NiRhTe (F-43m)

NiRhTe was derived from MnRhTe (F-43m) by replacing Mn by Ni.

Structure relaxed by PBEsol in the program VASP. Also run on that structure: the hybrid HSE06 (VASP). Relaxed separately: the machine-learned potential SevenNet-l3i5 and r2SCAN (VASP).

Computing times, on virtual CPUs of a shared AMD EPYC server
Method | k-points | One run
PBEsol (VASP) | 11×11×11 | not given
r2SCAN (VASP) | 11×11×11 | not given
HSE06 (VASP) | 10×10×10 | not given
RPA@PBEsol (VASP) | n/a | not given
SevenNet-l3i5 | n/a | under 1 s on 1 CPU
PBEsol+DMFT (w2dynamics) | 18×18×18 | 13 min on 8 CPUs
One run is the wall time to compute the 3-atom cell from scratch, at fixed geometry with those k-points, plus any analysis of its bands, orbitals and charges, which differs between methods. HSE06 (VASP) takes its exact exchange from every second k-point along each axis. The RPA's time for a cell covers about twenty starts of its program, on the primitive cell and several k-meshes, which count as one run. DMFT's k-points and times are for primitive cells, which can have fewer atoms, and one run covers its bands and all the iterations of its loop.

A machine-learned potential finds that this structure, once disturbed, distorts and gains at least 25 meV per atom. The properties listed below are for a state with no moment on Ni. The Fermi velocity is from interpolated bands, which at times puts it 10 to 20% too low. HSE06 tends to make a metal's bands too wide and its moments too large, so a GGA is often nearer to measurement. The density of states is a broadened average over interpolated bands, and can be 20% or more from the value at the Fermi level itself.

The crystal is cubic (F-43m). Its primitive cell in fractional coordinates:
a, b, c = 4.185, 4.185, 4.185 Å; α, β, γ = 60°, 60°, 60°
Ni 0 0 0
Rh 0.75 0.75 0.75
Te 0.5 0.5 0.5

Property | PBEsol | HSE06 | SevenNet-l3i5 | r2SCAN
Formation energy (eV/atom) | −0.012 | n/a | −0.006 | −0.018
Volume per atom (Å³) | 17.28 | n/a | 17.91 | 17.63
Density of states at E_F (states/eV per atom) | 1.05 | 0.70 | n/a | 1.05
Highest phonon at Γ (cm⁻¹) | 229 | n/a | 194 | 223
Mean Fermi velocity (10⁵ m/s) | 3.9 | 6.2 | n/a | 4.0

It has no band gap in PBEsol, and the states at the Fermi level are mainly Ni d and Rh d. It has none in HSE06 either. In Quantum ESPRESSO, PBEsol gives a formation energy of 0.060 eV/atom. Dynamical mean-field theory (PBEsol+DMFT in w2dynamics; U = 8.5 eV and J = 0.93 eV on Ni d; U = 4.5 eV and J = 0.67 eV on Rh d; a static U of 2 eV on Te p) describes the paramagnet at 600 K. Such results depend on U and J, and some true Mott insulators stay metals. The paramagnet is a Fermi liquid. It has a mass enhancement of 1.7 and no large unscreened d moment.

At 0 K, PBEsol finds almost no stiffness against one strain. The RPA's numerical error is about 5 meV per atom in a crystal with a clear gap and 15 in one without (40 in a magnetic metal), or at times three times that, so it doesn't resolve smaller differences. Its formation energies count from magnetic elements whose own energies can be 0.1 to 0.2 eV per atom off. In RPA@PBEsol (VASP), at the PBEsol geometry and so with some strain energy, this crystal's formation energy from the elements is −0.002 eV/atom.